Crystal record: LiBiPCl (Pmn21)

LiBiPCl was derived from AgBiPCl (Pmn21; itself made from GeSe by substitution) by replacing Ag by Li.

PBEsol: plane-wave DFT, gave the structure
PET-MAD-S 1.6: machine-learned potential, relaxed for itself

Computing times, on virtual CPUs of a shared Intel Xeon (Granite Rapids) server
Method | k-points | One run
PBEsol | 6×3×6 | 51 s on 1 CPU
PET-MAD-S 1.6 | n/a | under 1 s on 1 CPU
One run is the wall time to compute the 8-atom cell from scratch, at fixed geometry with those k-points, plus any analysis of its bands, orbitals and charges, which differs between methods.

Spin-orbit coupling is left out of the properties listed below, though the crystal holds Bi. The formation energy's elemental references include orthorhombic P. In PBEsol, the conduction edge lies off the points of symmetry and was only roughly located, which at times puts the electron mass 10% or more off.

Property | PBEsol | PET-MAD-S 1.6
Band gap (eV) | 0.56 | n/a
Formation energy (eV/atom) | −0.812 | −0.906
Volume per atom (Å³) | 22.88 | 24.06
Bulk modulus (GPa) | 30 | 22
Harmonic-mean electron mass (m_e) | 0.137 | n/a
Shear modulus (GPa) | 19 | 15
Debye temperature from elasticity (K) | 223 | 200
Highest TO phonon at Γ (cm⁻¹) | 307 | 332

In PBEsol the gap is indirect.

At 0 K, PBEsol finds no imaginary vibration at the zone centre.

The crystal is orthorhombic, Pmn21 (No. 31), with a = 4.037 Å, b = 10.723 Å, c = 4.229 Å. Its sites are P 2a (0, 0.8634, 0.291); Cl 2a (0, 0.4002, 0.346); Li 2a (0, 0.6074, 0.143); Bi 2a (0, 0.1155, 0.220). Li has 3 Cl at 2.38 and 1 P at 2.81 Å; Bi has 1 Cl at 3.10 and 5 P at 2.72 to 3.15 Å.